Rh3Zn5 (Cmmm)

This crystal was built from Pt3Zn5 (Cmmm) by replacing Pt by Rh.

The DFT code relaxed the cell in r2SCAN, with the DFT code's soft PAW datasets, plane waves to 500 eV, Gaussian smearing of 0.1 eV. That geometry also served for the hybrid HSE06. A copy was also relaxed with PBEsol.

Computing times, on virtual CPUs of a shared AMD EPYC server
Method | k-points | One run
r2SCAN | 8×8×10 | 53 s on 1 CPU
PBEsol | 8×8×10 | 41 s on 1 CPU
r2SCAN+SOC | 8×8×10 | 1.9 min on 2 CPUs
HSE06 | 7×7×8 | 68 s on 6 CPUs
One run is the wall time to compute the 8-atom cell from scratch, at fixed geometry with those k-points, plus any analysis of its bands, orbitals and charges, which differs between methods.

The cell's proportions changed by 23% as it relaxed. HSE06 tends to make a metal's bands too wide and its moments too large, so a GGA is often nearer to measurement. The density of states is a broadened average over interpolated bands, and can be 20% or more from the value at the Fermi level itself.

The crystal is orthorhombic (Cmmm). Its primitive cell in JSON:
{"lattice_angstrom": [[3.9753, -3.3119, 0.0], [3.9753, 3.3119, 0.0], [0.0, 0.0, 4.0788]], "species": ["Zn", "Zn", "Zn", "Zn", "Zn", "Rh", "Rh", "Rh"], "fractional": [[0.5, 0.5, 0.0], [0.0, 0.5, 0.0], [0.5, 0.0, 0.0], [0.7788, 0.2212, 0.5], [0.2212, 0.7788, 0.5], [0.0, 0.0, 0.0], [0.2777, 0.2777, 0.5], [0.7223, 0.7223, 0.5]]}

Formation energy (eV/atom): r2SCAN gives −0.431, PBEsol gives −0.380
Volume per atom (Å³): r2SCAN gives 13.43, PBEsol gives 13.27
Bulk modulus (GPa): PBEsol gives 173
Density of states at E_F (states/eV per atom): r2SCAN gives 0.28, HSE06 gives 0.21, PBEsol gives 0.33
Shear modulus (GPa): PBEsol gives 53
Debye temperature from elasticity (K): PBEsol gives 327

It has no band gap in r2SCAN, and the states at the Fermi level are mainly Rh d. It has none in HSE06 either. The machine-learned potential MACE-MPA-0 has no result, as it relaxes the crystal to another structure.